Relaxed structures: Co2ZrSi2

In Co2ZrSi2, every Co atom was replaced by Fe or Ni. Each began in the structure of Co2ZrSi2, and the atoms and the lattice relaxed within its symmetry.

Fe2ZrSi2 (I4/mmm), relaxed in LDA (GPAW):
{"group": "I4/mmm", "cell": {"a": 3.775, "c": 9.211}, "sites": [["Fe", "4d", 0, 0.5, 0.25], ["Si", "4e", 0, 0, 0.3722], ["Zr", "2a", 0, 0, 0]]}
